Crystal record: CsRbKCdF5 (Imm2)

This crystal was modelled from CsK2CdF5 (Immm) by replacing 50% of the K by Rb in an ordered pattern.

Structure relaxed by r2SCAN in the program VASP. Also run on that structure: the hybrid HSE06 (VASP).

Computing times, on virtual CPUs of a shared AMD EPYC server
Method | k-points | One run
r2SCAN (VASP) | 6×6×6 | 3.2 min on 8 CPUs
SCAN (VASP) | 6×6×6 | 11 min on 2 CPUs
HSE06 (VASP) | 4×4×4 | 13 min on 16 CPUs
DD-r2SCANH (VASP) | 4×4×4 | 14 min on 16 CPUs
One run is the wall time to compute the 9-atom cell from scratch, at fixed geometry with those k-points, plus any analysis of its bands, orbitals and charges, which differs between methods. One run of DD-r2SCANH (VASP) leaves out the run for its permittivity.

Band gap (eV): r2SCAN gives 5.07, HSE06 gives 6.35
Formation energy (eV/atom): r2SCAN gives −2.807
Volume per atom (Å³): r2SCAN gives 20.26
Bulk modulus (GPa): r2SCAN gives 38

In r2SCAN the gap is indirect; the valence edge is mainly F p and Cd d. The hybrid DD-r2SCANH in the program VASP disagrees on the band gap, giving 9.42 eV. Local-orbital LDA in the program SIESTA disagrees on the volume per atom, giving 18.18 Å³.

At 0 K, PBEsol in the program VASP finds no imaginary vibration at the zone centre, though the machine-learned potential SevenNet-l3i5 finds it unstable, with imaginary vibration in a supercell of 36 atoms (down to 42i cm⁻¹). Its r2SCAN energy of mixing from CsK2CdF5 and CsRb2CdF5 in the Immm structure is +3 meV/atom.

The crystal is orthorhombic (Imm2). Its primitive cell in JSON:
{"lattice_angstrom": [[-4.3917, 0.0, 0.0], [0.0, 6.4753, 0.0], [2.1959, -3.2376, -6.4115]], "species": ["F", "F", "F", "F", "F", "Rb", "K", "Cd", "Cs"], "fractional": [[0.9955, 0.4955, 0.991], [0.6289, 0.8685, 0.2579], [0.3717, 0.1413, 0.7434], [0.6289, 0.3894, 0.2579], [0.3717, 0.602, 0.7434], [0.2139, 0.7139, 0.4277], [0.7877, 0.2877, 0.5754], [0.5014, 0.5014, 0.0029], [0.0002, 0.0002, 0.0005]]}